Relaxed structures: Cr2Hf2C3

Biaxial strain was applied to Cr2Hf2C3 in the (10-10) plane. Positive strain is tensile. Indices refer to the conventional cell of the ordered crystal (R3m). The atoms and the rest of the lattice relaxed, so that the only stress is the imposed one.

Cr2Hf2C3 (R3m), relaxed in r2SCAN (VASP):
{"group": "R3m", "cell": {"a": 3.171, "c": 27.6}, "sites": [["C", "3a", 0, 0, 0.238], ["C", "3a", 0, 0, 0.7564], ["C", "3a", 0, 0, 0.9895], ["Cr", "3a", 0, 0, 0.6214], ["Cr", "3a", 0, 0, 0.8869], ["Hf", "3a", 0, 0, 0.1355], ["Hf", "3a", 0, 0, 0.3724]]}

Cr2Hf2C3 (R3m), relaxed in PBEsol (VASP):
{"group": "R3m", "cell": {"a": 3.146, "c": 27.43}, "sites": [["C", "3a", 0, 0, 0.0111], ["C", "3a", 0, 0, 0.2438], ["C", "3a", 0, 0, 0.7612], ["Cr", "3a", 0, 0, 0.1131], ["Cr", "3a", 0, 0, 0.379], ["Hf", "3a", 0, 0, 0.6276], ["Hf", "3a", 0, 0, 0.8642]]}

Cr2Hf2C3 (R3m), -1% biaxial strain in the (10-10) plane, relaxed in r2SCAN (VASP):
{"group": "Cm", "cell": {"a": 5.538, "b": 3.14, "c": 9.289, "beta": 101.42}, "sites": [["C", "2a", 0.0099, 0, 0.0321], ["C", "2a", 0.244, 0, 0.7303], ["C", "2a", 0.2631, 0.5, 0.2872], ["Cr", "2a", 0.1114, 0, 0.3394], ["Cr", "2a", 0.378, 0, 0.1362], ["Hf", "2a", 0.1279, 0.5, 0.8826], ["Hf", "2a", 0.3657, 0.5, 0.5921]]}

Cr2Hf2C3 (R3m), -1% biaxial strain in the (10-10) plane, relaxed in PBEsol (VASP):
{"group": "Cm", "cell": {"a": 5.496, "b": 3.115, "c": 9.236, "beta": 101.44}, "sites": [["C", "2a", 0.238, 0, 0.7152], ["C", "2a", 0.2557, 0.5, 0.2692], ["C", "2a", 0.4893, 0.5, 0.9661], ["Cr", "2a", 0.1219, 0.5, 0.8629], ["Cr", "2a", 0.3887, 0.5, 0.6605], ["Hf", "2a", 0.1343, 0, 0.4086], ["Hf", "2a", 0.3721, 0, 0.1175]]}

Cr2Hf2C3 (R3m), +1% biaxial strain in the (10-10) plane, relaxed in r2SCAN (VASP):
{"group": "Cm", "cell": {"a": 5.447, "b": 3.203, "c": 9.467, "beta": 101.12}, "sites": [["C", "2a", 0.0112, 0, 0.0311], ["C", "2a", 0.2431, 0, 0.7314], ["C", "2a", 0.261, 0.5, 0.2849], ["Cr", "2a", 0.115, 0, 0.339], ["Cr", "2a", 0.3793, 0, 0.1354], ["Hf", "2a", 0.1273, 0.5, 0.8832], ["Hf", "2a", 0.3631, 0.5, 0.5949]]}

Cr2Hf2C3 (R3m), +1% biaxial strain in the (10-10) plane, relaxed in PBEsol (VASP):
{"group": "Cm", "cell": {"a": 5.404, "b": 3.178, "c": 9.409, "beta": 101.04}, "sites": [["C", "2a", 0.0115, 0, 0.0329], ["C", "2a", 0.2432, 0, 0.732], ["C", "2a", 0.2604, 0.5, 0.2821], ["Cr", "2a", 0.115, 0, 0.3391], ["Cr", "2a", 0.3798, 0, 0.1365], ["Hf", "2a", 0.1273, 0.5, 0.8832], ["Hf", "2a", 0.3627, 0.5, 0.5942]]}

Cr2Hf2C3 (R3m), +2% biaxial strain in the (10-10) plane, relaxed in r2SCAN (VASP):
{"group": "Cm", "cell": {"a": 5.403, "b": 3.235, "c": 9.557, "beta": 101.01}, "sites": [["C", "2a", 0.0119, 0, 0.0306], ["C", "2a", 0.2425, 0, 0.7319], ["C", "2a", 0.2602, 0.5, 0.2838], ["Cr", "2a", 0.117, 0, 0.3387], ["Cr", "2a", 0.38, 0, 0.1349], ["Hf", "2a", 0.1269, 0.5, 0.8836], ["Hf", "2a", 0.3616, 0.5, 0.5965]]}

Cr2Hf2C3 (R3m), +2% biaxial strain in the (10-10) plane, relaxed in PBEsol (VASP):
{"group": "Cm", "cell": {"a": 5.359, "b": 3.209, "c": 9.496, "beta": 100.86}, "sites": [["C", "2a", 0.012, 0, 0.0324], ["C", "2a", 0.2426, 0, 0.7325], ["C", "2a", 0.2598, 0.5, 0.2809], ["Cr", "2a", 0.117, 0, 0.3387], ["Cr", "2a", 0.3805, 0, 0.1361], ["Hf", "2a", 0.1269, 0.5, 0.8835], ["Hf", "2a", 0.3612, 0.5, 0.5958]]}

Cr2Hf2C3 (R3m), +2% biaxial strain in the (10-10) plane, other dimensions held, relaxed in r2SCAN (VASP):
{"group": "Cm", "cell": {"a": 5.493, "b": 3.235, "c": 9.558, "beta": 101.04}, "sites": [["C", "2a", 0.0111, 0, 0.0307], ["C", "2a", 0.2437, 0, 0.7317], ["C", "2a", 0.2606, 0.5, 0.2857], ["Cr", "2a", 0.1139, 0, 0.3373], ["Cr", "2a", 0.3785, 0, 0.1337], ["Hf", "2a", 0.1276, 0.5, 0.8837], ["Hf", "2a", 0.3645, 0.5, 0.5972]]}

Cr2Hf2C3 (R3m), +2% biaxial strain in the (10-10) plane, other dimensions held, relaxed in PBEsol (VASP):
{"group": "Cm", "cell": {"a": 5.45, "b": 3.209, "c": 9.502, "beta": 101.02}, "sites": [["C", "2a", 0.0115, 0, 0.0325], ["C", "2a", 0.2436, 0, 0.7324], ["C", "2a", 0.2602, 0.5, 0.2825], ["Cr", "2a", 0.1143, 0, 0.3373], ["Cr", "2a", 0.3791, 0, 0.135], ["Hf", "2a", 0.1275, 0.5, 0.8836], ["Hf", "2a", 0.3637, 0.5, 0.5966]]}
